Relaxed structures: Be2Sn2P3Sb

In Be2Sn2P3Sb, every Sn atom was replaced by Si, Ge or Pb. Each began in the structure of Be2Sn2P3Sb, and the atoms and the lattice relaxed within its symmetry.

Be2Sn2P3Sb (C2), relaxed in HISS+SOC:
{"group": "C2", "cell": {"a": 12.368, "b": 5.547, "c": 5.534, "beta": 116.19}, "sites": [["Be", "4c", 0.134, 0.9896, 0.4064], ["P", "2b", 0, 0.8077, 0.5], ["P", "4c", 0.2496, 0.2565, 0.7058], ["Sb", "2a", 0, 0.1995, 0], ["Sn", "4c", 0.1289, 0.5252, 0.8652]]}

Be2Si2P3Sb (C2), relaxed in HISS+SOC:
{"group": "C2", "cell": {"a": 11.677, "b": 5.259, "c": 5.269, "beta": 116.3}, "sites": [["Be", "4c", 0.1333, 0.0135, 0.8613], ["P", "2b", 0, 0.2267, 0.5], ["P", "4c", 0.2497, 0.7416, 0.7591], ["Sb", "2a", 0, 0.7652, 0], ["Si", "4c", 0.1309, 0.4742, 0.398]]}

Be2Ge2P3Sb (C2), relaxed in HISS+SOC:
{"group": "C2", "cell": {"a": 11.893, "b": 5.325, "c": 5.33, "beta": 116.44}, "sites": [["Be", "4c", 0.1337, 0.0126, 0.8614], ["Ge", "4c", 0.1299, 0.4744, 0.3957], ["P", "2b", 0, 0.2154, 0.5], ["P", "4c", 0.2496, 0.7425, 0.7694], ["Sb", "2a", 0, 0.7758, 0]]}

Be2Pb2P3Sb (C2), relaxed in PBEsol:
{"group": "C2", "cell": {"a": 12.547, "b": 5.641, "c": 5.594, "beta": 115.79}, "sites": [["Be", "4c", 0.1371, 0.9886, 0.4145], ["P", "2b", 0, 0.8334, 0.5], ["P", "4c", 0.2487, 0.2582, 0.6841], ["Pb", "4c", 0.1265, 0.5256, 0.8671], ["Sb", "2a", 0, 0.1713, 0]]}

Be2Pb2P3Sb (C2), relaxed in HSE06:
{"group": "C2", "cell": {"a": 12.569, "b": 5.652, "c": 5.63, "beta": 115.86}, "sites": [["Be", "4c", 0.1356, 0.99, 0.4103], ["P", "2b", 0, 0.825, 0.5], ["P", "4c", 0.2492, 0.2569, 0.6904], ["Pb", "4c", 0.1272, 0.5252, 0.8666], ["Sb", "2a", 0, 0.1804, 0]]}

Be2Pb2P3Sb (C2), relaxed in HISS+SOC:
{"group": "C2", "cell": {"a": 12.507, "b": 5.617, "c": 5.602, "beta": 115.92}, "sites": [["Be", "4c", 0.1351, 0.9901, 0.4091], ["P", "2b", 0, 0.82, 0.5], ["P", "4c", 0.2493, 0.2568, 0.6946], ["Pb", "4c", 0.1275, 0.525, 0.8664], ["Sb", "2a", 0, 0.1859, 0]]}

Be2Pb2P3Sb (C2), held on the lattice of Be2Sn2P3Sb, relaxed in r2SCAN:
{"group": "C2", "cell": {"a": 12.441, "b": 5.585, "c": 5.571, "beta": 116.14}, "sites": [["Be", "4c", 0.1363, 0.9888, 0.4124], ["P", "2b", 0, 0.8312, 0.5], ["P", "4c", 0.2488, 0.2574, 0.6856], ["Pb", "4c", 0.1269, 0.5253, 0.8664], ["Sb", "2a", 0, 0.1756, 0]]}

Be2Pb2P3Sb (C2), held on the lattice of Be2Sn2P3Sb, relaxed in PBEsol:
{"group": "C2", "cell": {"a": 12.364, "b": 5.546, "c": 5.532, "beta": 116.1}, "sites": [["Be", "4c", 0.1373, 0.9883, 0.4156], ["P", "2b", 0, 0.836, 0.5], ["P", "4c", 0.2484, 0.259, 0.6826], ["Pb", "4c", 0.1263, 0.5256, 0.8674], ["Sb", "2a", 0, 0.1678, 0]]}

Be2Pb2P3Sb (C2), held on the lattice of Be2Sn2P3Sb, relaxed in HSE06:
{"group": "C2", "cell": {"a": 12.401, "b": 5.567, "c": 5.553, "beta": 116.15}, "sites": [["Be", "4c", 0.1358, 0.9895, 0.411], ["P", "2b", 0, 0.8278, 0.5], ["P", "4c", 0.2489, 0.2573, 0.6881], ["Pb", "4c", 0.1272, 0.5252, 0.8666], ["Sb", "2a", 0, 0.1779, 0]]}

Be2Pb2P3Sb (C2), held on the lattice of Be2Sn2P3Sb, relaxed in HISS+SOC:
{"group": "C2", "cell": {"a": 12.367, "b": 5.548, "c": 5.534, "beta": 116.19}, "sites": [["Be", "4c", 0.1353, 0.9897, 0.4097], ["P", "2b", 0, 0.8225, 0.5], ["P", "4c", 0.2491, 0.2571, 0.6925], ["Pb", "4c", 0.1275, 0.5249, 0.8663], ["Sb", "2a", 0, 0.1838, 0]]}
